Triclinic BaGe7As10P2 from first principles

BaGe7As10P2 was built from BaGe7P12 (R-3) by replacing 83.3% of the P by As in an ordered pattern.

Structure relaxed by r2SCAN in the program VASP. Also run on that structure: the hybrid HSE06 (VASP). Relaxed separately: PBEsol (GPAW).

Computing times, on virtual CPUs of a shared AMD EPYC server
Method | k-points | One run
r2SCAN (VASP) | 3×3×3 | not given
r2SCAN (GPAW) | 3×3×3 | 3.3 min on 8 CPUs
PBEsol (GPAW) | 3×3×3 | 4.1 min on 2 CPUs
SCAN+rVV10 (VASP) | 3×3×3 | not given
HSE06 (VASP) | 2×2×2 | not given
One run is the wall time to compute the 20-atom cell from scratch, at fixed geometry with those k-points, plus any analysis of its bands, orbitals and charges, which differs between methods.

The formation energy's elemental references include orthorhombic P.

data_BaGe7As10P2
_symmetry_space_group_name_H-M 'P-1'
_symmetry_Int_Tables_number 2
_cell_length_a 8.219
_cell_length_b 8.259
_cell_length_c 8.273
_cell_angle_alpha 105.94
_cell_angle_beta 106.14
_cell_angle_gamma 105.48
loop_
_atom_site_label
_atom_site_fract_x
_atom_site_fract_y
_atom_site_fract_z
As1 0.1262 0.7176 0.2693
As2 0.2667 0.1376 0.7081
As3 0.7176 0.2694 0.1311
P1 0.2151 0.2616 0.4872
As4 0.4784 0.2047 0.2497
As5 0.2483 0.4793 0.2077
Ge1 0.5 0.5 0.5
Ge2 0.6152 0.0723 0.448
Ge3 0.4461 0.6133 0.0749
Ge4 0.0774 0.4445 0.6112
Ba1 0 0 0

Method | Band gap (eV) | Formation energy (eV/atom) | Volume per atom (Å³) | Harmonic-mean hole mass (m_e)
r2SCAN | 0.96 | −0.207 | 24.08 | 0.41
HSE06 | 1.24 | n/a | n/a | n/a
PBEsol | 0.64 | −0.145 | 23.30 | 0.36

In r2SCAN the gap is indirect; the valence edge is mainly As p; the conduction edge is mainly As p and Ge s.

At 0 K, the machine-learned potential SevenNet-l3i5 finds no imaginary vibration at the zone centre. Its r2SCAN energy of mixing from BaGe7P12 and BaGe7As12 in the R-3 structure is +6 meV/atom.